Hf2NbTaTiC5 (Imm2)

Hf2NbTaTiC5 was modelled from Hf2NbTi2C5 (Imm2; itself made from HfC by substitution) by replacing 50% of the Ti by Ta in an ordered pattern.

How was it computed?
Structure relaxed by r2SCAN in the program VASP. Relaxed separately: PBEsol (GPAW) and the machine-learned potential PET-MAD-S 1.6.

Computing times, on virtual CPUs of a shared server
Method | k-points | One run
r2SCAN (VASP) | 10×10×10 | not given
r2SCAN (GPAW) | 10×10×10 | 24 min on 8 CPUs
PBEsol (GPAW) | 10×10×10 | 6.6 min on 8 CPUs
SCAN (GPAW) | 10×10×10 | 29 min on 8 CPUs
PET-MAD-S 1.6 | n/a | under 1 s on 1 CPU
One run is the wall time to compute the 10-atom cell from scratch, at fixed geometry with those k-points, plus any analysis of its bands, orbitals and charges, which differs between methods.

The density of states is a broadened average over interpolated bands, and can be 20% or more from the value at the Fermi level itself. The formation energy's elemental references include diamond-cubic C.

Where are the atoms?
The crystal is orthorhombic (Imm2). Its primitive cell in POSCAR format:
Hf2NbTaTiC5
1.0
-3.1866 0 0
0 -4.5143 0
1.5933 2.2572 7.9749
C Ta Ti Nb Hf
5 1 1 1 2
Direct
0.9983 0.4983 0.9966
0.6031 0.1031 0.2061
0.2042 0.7042 0.4083
0.7989 0.2989 0.5978
0.3959 0.8959 0.7918
0.2036 0.2036 0.4073
0.8004 0.8004 0.6007
0.3965 0.3965 0.7929
0.9983 0.9983 0.9965
0.6009 0.6009 0.2019

What does the calculation predict?
Formation energy (eV/atom): r2SCAN gives −0.995, PBEsol gives −0.864, PET-MAD-S 1.6 gives −0.974
Volume per atom (Å³): r2SCAN gives 11.47, PBEsol gives 11.29, PET-MAD-S 1.6 gives 11.45
Bulk modulus (GPa): PET-MAD-S 1.6 gives 245
Density of states within 0.4 eV of E_F (states/eV per atom): r2SCAN gives 0.24, PBEsol gives 0.26

It has no band gap in r2SCAN.

What is known of its stability?
At 0 K, PET-MAD-S 1.6 finds no imaginary vibration in a supercell of 80 atoms. Its r2SCAN energy of mixing from Hf2NbTi2C5 and Hf2NbTa2C5 in the Imm2 structure is −21 meV/atom.